Relaxed structures: NbRuSb

In NbRuSb, every Sb atom was replaced by P, As or Bi. Each began in the structure of NbRuSb, and the atoms and the lattice relaxed within its symmetry.

NbRuSb (F-43m), relaxed in r2SCAN (our DFT code):
{"group": "F-43m", "cell": {"a": 6.162}, "sites": [["Nb", "4a", 0, 0, 0], ["Ru", "4c", 0.25, 0.25, 0.25], ["Sb", "4b", 0, 0, 0.5]]}

NbRuSb (F-43m), relaxed in LDA (GPAW):
{"group": "F-43m", "cell": {"a": 6.071}, "sites": [["Nb", "4a", 0, 0, 0], ["Ru", "4c", 0.25, 0.25, 0.25], ["Sb", "4b", 0, 0, 0.5]]}

NbRuSb (F-43m), relaxed in OFR2 (VASP):
{"group": "F-43m", "cell": {"a": 6.134}, "sites": [["Nb", "4a", 0, 0, 0], ["Ru", "4c", 0.25, 0.25, 0.25], ["Sb", "4b", 0, 0, 0.5]]}

NbRuSb (F-43m), relaxed in rSCAN (GPAW):
{"group": "F-43m", "cell": {"a": 6.152}, "sites": [["Nb", "4a", 0, 0, 0], ["Ru", "4c", 0.25, 0.25, 0.25], ["Sb", "4b", 0, 0, 0.5]]}

NbRuP (F-43m), relaxed in PBEsol (our DFT code):
{"group": "F-43m", "cell": {"a": 5.784}, "sites": [["Nb", "4a", 0, 0, 0], ["P", "4b", 0, 0, 0.5], ["Ru", "4c", 0.25, 0.25, 0.25]]}

NbRuP (F-43m), relaxed in LDA (GPAW):
{"group": "F-43m", "cell": {"a": 5.743}, "sites": [["Nb", "4a", 0, 0, 0], ["P", "4b", 0, 0, 0.5], ["Ru", "4c", 0.25, 0.25, 0.25]]}

NbRuP (F-43m), relaxed in OFR2 (VASP):
{"group": "F-43m", "cell": {"a": 5.803}, "sites": [["Nb", "4a", 0, 0, 0], ["P", "4b", 0, 0, 0.5], ["Ru", "4c", 0.25, 0.25, 0.25]]}

NbRuP (F-43m), relaxed in rSCAN (GPAW):
{"group": "F-43m", "cell": {"a": 5.81}, "sites": [["Nb", "4a", 0, 0, 0], ["P", "4b", 0, 0, 0.5], ["Ru", "4c", 0.25, 0.25, 0.25]]}

NbRuAs (F-43m), relaxed in PBEsol (our DFT code):
{"group": "F-43m", "cell": {"a": 5.901}, "sites": [["As", "4b", 0, 0, 0.5], ["Nb", "4a", 0, 0, 0], ["Ru", "4c", 0.25, 0.25, 0.25]]}

NbRuAs (F-43m), relaxed in LDA (GPAW):
{"group": "F-43m", "cell": {"a": 5.857}, "sites": [["As", "4b", 0, 0, 0.5], ["Nb", "4a", 0, 0, 0], ["Ru", "4c", 0.25, 0.25, 0.25]]}

NbRuAs (F-43m), relaxed in OFR2 (VASP):
{"group": "F-43m", "cell": {"a": 5.915}, "sites": [["As", "4b", 0, 0, 0.5], ["Nb", "4a", 0, 0, 0], ["Ru", "4c", 0.25, 0.25, 0.25]]}

NbRuAs (F-43m), relaxed in rSCAN (GPAW):
{"group": "F-43m", "cell": {"a": 5.927}, "sites": [["As", "4b", 0, 0, 0.5], ["Nb", "4a", 0, 0, 0], ["Ru", "4c", 0.25, 0.25, 0.25]]}

NbRuBi (F-43m), relaxed in PBEsol (our DFT code):
{"group": "F-43m", "cell": {"a": 6.234}, "sites": [["Bi", "4b", 0, 0, 0.5], ["Nb", "4a", 0, 0, 0], ["Ru", "4c", 0.25, 0.25, 0.25]]}

NbRuBi (F-43m), relaxed in LDA (GPAW):
{"group": "F-43m", "cell": {"a": 6.181}, "sites": [["Bi", "4b", 0, 0, 0.5], ["Nb", "4a", 0, 0, 0], ["Ru", "4c", 0.25, 0.25, 0.25]]}

NbRuBi (F-43m), relaxed in OFR2 (VASP):
{"group": "F-43m", "cell": {"a": 6.244}, "sites": [["Bi", "4b", 0, 0, 0.5], ["Nb", "4a", 0, 0, 0], ["Ru", "4c", 0.25, 0.25, 0.25]]}

NbRuBi (F-43m), relaxed in rSCAN (GPAW):
{"group": "F-43m", "cell": {"a": 6.268}, "sites": [["Bi", "4b", 0, 0, 0.5], ["Nb", "4a", 0, 0, 0], ["Ru", "4c", 0.25, 0.25, 0.25]]}

NbRuAs (F-43m), held on the lattice of NbRuSb, relaxed in r2SCAN (our DFT code):
{"group": "F-43m", "cell": {"a": 6.162}, "sites": [["As", "4b", 0, 0, 0.5], ["Nb", "4a", 0, 0, 0], ["Ru", "4c", 0.25, 0.25, 0.25]]}

NbRuAs (F-43m), held on the lattice of NbRuSb, relaxed in PBEsol (our DFT code):
{"group": "F-43m", "cell": {"a": 6.123}, "sites": [["As", "4b", 0, 0, 0.5], ["Nb", "4a", 0, 0, 0], ["Ru", "4c", 0.25, 0.25, 0.25]]}

NbRuAs (F-43m), held on the lattice of NbRuSb, relaxed in LDA (GPAW):
{"group": "F-43m", "cell": {"a": 6.071}, "sites": [["As", "4b", 0, 0, 0.5], ["Nb", "4a", 0, 0, 0], ["Ru", "4c", 0.25, 0.25, 0.25]]}

NbRuAs (F-43m), held on the lattice of NbRuSb, relaxed in OFR2 (VASP):
{"group": "F-43m", "cell": {"a": 6.134}, "sites": [["As", "4b", 0, 0, 0.5], ["Nb", "4a", 0, 0, 0], ["Ru", "4c", 0.25, 0.25, 0.25]]}

NbRuAs (F-43m), held on the lattice of NbRuSb, relaxed in rSCAN (GPAW):
{"group": "F-43m", "cell": {"a": 6.152}, "sites": [["As", "4b", 0, 0, 0.5], ["Nb", "4a", 0, 0, 0], ["Ru", "4c", 0.25, 0.25, 0.25]]}
